Crystal record: NaBiF2Br2 (P4mm)

NaBiF2Br2 was built from NaBiF2Cl2 (P4mm; itself made from CaFCl by substitution) by replacing Cl by Br.

Method
We optimised the atoms and lattice with plane-wave PBE in Quantum ESPRESSO, keeping the symmetry. We then ran the hybrid PBE0 (VASP) on the result. For comparison we relaxed it with the machine-learned potential SevenNet-l3i5 and PBE+D3 (VASP).

Computing times, on virtual CPUs of a shared server
Method | k-points | One run
PBE (Quantum ESPRESSO) | 7×7×4 | 2 min on 1 CPU
PBE+D3 (VASP) | 7×7×4 | not given
PBE0 (VASP) | 4×4×2 | not given
SevenNet-l3i5 | n/a | under 1 s on 1 CPU
One run is the wall time to compute the 6-atom cell from scratch, at fixed geometry with those k-points, plus any analysis of its bands, orbitals and charges, which differs between methods.

Spin-orbit coupling is left out of the properties listed below, though the crystal holds Bi. The formation energy's elemental references include the Br2 molecule.

Properties
Property | Method and value
Band gap (eV) | PBE gives 1.58, PBE0 gives 3.18, PBE+D3 gives 1.66
Formation energy (eV/atom) | PBE gives −1.747, SevenNet-l3i5 gives −1.786
Volume per atom (Å³) | PBE gives 20.23, SevenNet-l3i5 gives 19.78, PBE+D3 gives 19.82
Harmonic-mean electron mass (m_e) | PBE gives 0.328

In PBE the gap is direct; the valence edge is mainly Br p; the conduction edge is mainly Bi p.

Stability
At 0 K, SevenNet-l3i5 finds a vibration that is very soft or unstable.

Structure
data_NaBiF2Br2
_symmetry_space_group_name_H-M 'P4mm'
_symmetry_Int_Tables_number 99
_cell_length_a 4.109
_cell_length_b 4.109
_cell_length_c 7.186
_cell_angle_alpha 90
_cell_angle_beta 90
_cell_angle_gamma 90
loop_
_atom_site_label
_atom_site_fract_x
_atom_site_fract_y
_atom_site_fract_z
F1 0 0.5 0.0139
Na1 0.5 0.5 0.8071
Br1 0.5 0.5 0.3525
Br2 0 0 0.6236
Bi1 0 0 0.189